Relaxed structures: TaW4MoN6

One point defect at a time was put into TaW4MoN6: W vacancy (site 3 of 4); W vacancy (site 4 of 4). The perfect cell has 48 atoms. Its lattice was held, and the atoms relaxed.

TaW4MoN6 (P3m1), relaxed in r2SCAN+D3(BJ):
{"group": "P3m1", "cell": {"a": 2.936, "c": 18.955}, "sites": [["Mo", "1b", "1/3", "2/3", 0.5515], ["N", "1b", "1/3", "2/3", 0.3225], ["N", "1b", "1/3", "2/3", 0.6561], ["N", "1b", "1/3", "2/3", 0.9898], ["N", "1c", "2/3", "1/3", 0.1571], ["N", "1c", "2/3", "1/3", 0.49], ["N", "1c", "2/3", "1/3", 0.8218], ["Ta", "1c", "2/3", "1/3", 0.3862], ["W", "1b", "1/3", "2/3", 0.2196], ["W", "1b", "1/3", "2/3", 0.8852], ["W", "1c", "2/3", "1/3", 0.0526], ["W", "1c", "2/3", "1/3", 0.7176]]}

A neutral W vacancy (site 3 of 4) in TaW4MoN6 (P3m1), 48-atom cell, relaxed in r2SCAN:
{"group": "P3m1", "cell": {"a": 5.897, "c": 18.972}, "sites": [["Mo", "1a", 0, 0, 0.5535], ["Mo", "3d", 0.0015, 0.5007, 0.5491], ["N", "1a", 0, 0, 0.3297], ["N", "1a", 0, 0, 0.66], ["N", "1a", 0, 0, 0.996], ["N", "1c", "2/3", "1/3", 0.1657], ["N", "1c", "2/3", "1/3", 0.4887], ["N", "1c", "2/3", "1/3", 0.8214], ["N", "3d", 0.0033, 0.5017, 0.655], ["N", "3d", 0.1598, 0.3196, 0.1597], ["N", "3d", 0.1611, 0.3223, 0.4873], ["N", "3d", 0.1641, 0.3282, 0.8246], ["N", "3d", 0.5011, 0.0022, 0.314], ["N", "3d", 0.5061, 0.0122, 0.9922], ["Ta", "1c", "2/3", "1/3", 0.3839], ["Ta", "3d", 0.1674, 0.3348, 0.382], ["W", "1a", 0, 0, 0.8902], ["W", "1c", "2/3", "1/3", 0.0597], ["W", "1c", "2/3", "1/3", 0.7163], ["W", "3d", 0.0278, 0.5139, 0.2127], ["W", "3d", 0.1693, 0.3387, 0.719], ["W", "3d", 0.171, 0.342, 0.0558], ["W", "3d", 0.5024, 0.0049, 0.8871]]}

A neutral W vacancy (site 3 of 4) in TaW4MoN6 (P3m1), 48-atom cell, relaxed in PBEsol:
{"group": "P3m1", "cell": {"a": 5.863, "c": 18.929}, "sites": [["Mo", "1a", 0, 0, 0.5528], ["Mo", "3d", 0.0005, 0.5003, 0.5494], ["N", "1a", 0, 0, 0.3288], ["N", "1a", 0, 0, 0.658], ["N", "1a", 0, 0, 0.9934], ["N", "1c", "2/3", "1/3", 0.1628], ["N", "1c", "2/3", "1/3", 0.4891], ["N", "1c", "2/3", "1/3", 0.8236], ["N", "3d", 0.1601, 0.3202, 0.1608], ["N", "3d", 0.1619, 0.3237, 0.488], ["N", "3d", 0.1655, 0.3309, 0.8237], ["N", "3d", 0.5007, 0.0014, 0.3149], ["N", "3d", 0.501, 0.0019, 0.6551], ["N", "3d", 0.5028, 0.0056, 0.9924], ["Ta", "1c", "2/3", "1/3", 0.3841], ["Ta", "3d", 0.1676, 0.3353, 0.3824], ["W", "1a", 0, 0, 0.8883], ["W", "1c", "2/3", "1/3", 0.0575], ["W", "1c", "2/3", "1/3", 0.7182], ["W", "3d", 0.0208, 0.5104, 0.2131], ["W", "3d", 0.1677, 0.3355, 0.0562], ["W", "3d", 0.1678, 0.3357, 0.7182], ["W", "3d", 0.5002, 0.0004, 0.8871]]}

A neutral W vacancy (site 3 of 4) in TaW4MoN6 (P3m1), 48-atom cell, relaxed in r2SCAN+D3(BJ):
{"group": "P3m1", "cell": {"a": 5.873, "c": 18.955}, "sites": [["Mo", "1a", 0, 0, 0.5531], ["Mo", "3d", 0.0015, 0.5007, 0.5492], ["N", "1a", 0, 0, 0.3286], ["N", "1a", 0, 0, 0.6591], ["N", "1a", 0, 0, 0.9954], ["N", "1c", "2/3", "1/3", 0.1649], ["N", "1c", "2/3", "1/3", 0.4887], ["N", "1c", "2/3", "1/3", 0.8219], ["N", "3d", 0.0022, 0.5011, 0.6549], ["N", "3d", 0.1587, 0.3174, 0.1605], ["N", "3d", 0.1616, 0.3232, 0.4871], ["N", "3d", 0.1645, 0.3291, 0.8243], ["N", "3d", 0.5012, 0.0024, 0.314], ["N", "3d", 0.5044, 0.0088, 0.9923], ["Ta", "1c", "2/3", "1/3", 0.384], ["Ta", "3d", 0.1673, 0.3346, 0.3819], ["W", "1a", 0, 0, 0.8899], ["W", "1c", "2/3", "1/3", 0.0591], ["W", "1c", "2/3", "1/3", 0.7169], ["W", "3d", 0.026, 0.513, 0.2129], ["W", "3d", 0.1688, 0.3376, 0.7189], ["W", "3d", 0.1699, 0.3399, 0.0565], ["W", "3d", 0.5017, 0.0035, 0.8872]]}

A neutral W vacancy (site 4 of 4) in TaW4MoN6 (P3m1), 48-atom cell, relaxed in r2SCAN:
{"group": "P3m1", "cell": {"a": 5.897, "c": 18.972}, "sites": [["Mo", "1c", "2/3", "1/3", 0.5516], ["Mo", "3d", 0.1655, 0.331, 0.5523], ["N", "1b", "1/3", "2/3", 0.1675], ["N", "1b", "1/3", "2/3", 0.4923], ["N", "1b", "1/3", "2/3", 0.8227], ["N", "1c", "2/3", "1/3", 0.322], ["N", "1c", "2/3", "1/3", 0.658], ["N", "1c", "2/3", "1/3", 0.9986], ["N", "3d", 0.1658, 0.3316, 0.6581], ["N", "3d", 0.1698, 0.3396, 0.9927], ["N", "3d", 0.1735, 0.3469, 0.3203], ["N", "3d", 0.3348, 0.1674, 0.4884], ["N", "3d", 0.3369, 0.1684, 0.1495], ["N", "3d", 0.3389, 0.1695, 0.8248], ["Ta", "1b", "1/3", "2/3", 0.3875], ["Ta", "3d", 0.3275, 0.1637, 0.3837], ["W", "1b", "1/3", "2/3", 0.7187], ["W", "1c", "2/3", "1/3", 0.2177], ["W", "1c", "2/3", "1/3", 0.8917], ["W", "3d", 0.1612, 0.3225, 0.2169], ["W", "3d", 0.168, 0.3361, 0.8879], ["W", "3d", 0.3071, 0.1535, 0.0456], ["W", "3d", 0.3344, 0.1672, 0.7197]]}

A neutral W vacancy (site 4 of 4) in TaW4MoN6 (P3m1), 48-atom cell, relaxed in PBEsol:
{"group": "P3m1", "cell": {"a": 5.863, "c": 18.929}, "sites": [["Mo", "1b", "1/3", "2/3", 0.5515], ["Mo", "3d", 0.335, 0.1675, 0.5524], ["N", "1a", 0, 0, 0.164], ["N", "1a", 0, 0, 0.4923], ["N", "1a", 0, 0, 0.8235], ["N", "1b", "1/3", "2/3", 0.3214], ["N", "1b", "1/3", "2/3", 0.6574], ["N", "1b", "1/3", "2/3", 0.9964], ["N", "3d", 0.0001, 0.5001, 0.4893], ["N", "3d", 0.0028, 0.5014, 0.1504], ["N", "3d", 0.0048, 0.5024, 0.8249], ["N", "3d", 0.3224, 0.1612, 0.3201], ["N", "3d", 0.3267, 0.1633, 0.993], ["N", "3d", 0.3342, 0.1671, 0.6578], ["Ta", "1a", 0, 0, 0.3873], ["Ta", "3d", 0.5021, 0.0041, 0.384], ["W", "1a", 0, 0, 0.719], ["W", "1b", "1/3", "2/3", 0.2174], ["W", "1b", "1/3", "2/3", 0.8906], ["W", "3d", 0.0009, 0.5005, 0.7194], ["W", "3d", 0.3316, 0.1658, 0.8883], ["W", "3d", 0.3403, 0.1701, 0.2166], ["W", "3d", 0.5105, 0.021, 0.0461]]}

A neutral W vacancy (site 4 of 4) in TaW4MoN6 (P3m1), 48-atom cell, relaxed in r2SCAN+D3(BJ):
{"group": "P3m1", "cell": {"a": 5.873, "c": 18.955}, "sites": [["Mo", "1b", "1/3", "2/3", 0.5517], ["Mo", "3d", 0.3354, 0.1677, 0.5523], ["N", "1a", 0, 0, 0.1663], ["N", "1a", 0, 0, 0.492], ["N", "1a", 0, 0, 0.8228], ["N", "1b", "1/3", "2/3", 0.3219], ["N", "1b", "1/3", "2/3", 0.6579], ["N", "1b", "1/3", "2/3", 0.998], ["N", "3d", 0.0016, 0.5008, 0.4885], ["N", "3d", 0.0037, 0.5018, 0.1495], ["N", "3d", 0.0049, 0.5024, 0.8248], ["N", "3d", 0.3206, 0.1603, 0.32], ["N", "3d", 0.3251, 0.1626, 0.9931], ["N", "3d", 0.3351, 0.1675, 0.6579], ["Ta", "1a", 0, 0, 0.3872], ["Ta", "3d", 0.5028, 0.0056, 0.3838], ["W", "1a", 0, 0, 0.7188], ["W", "1b", "1/3", "2/3", 0.2177], ["W", "1b", "1/3", "2/3", 0.8915], ["W", "3d", 0.0008, 0.5004, 0.7198], ["W", "3d", 0.3305, 0.1652, 0.8882], ["W", "3d", 0.3435, 0.1717, 0.2168], ["W", "3d", 0.5126, 0.0252, 0.0458]]}
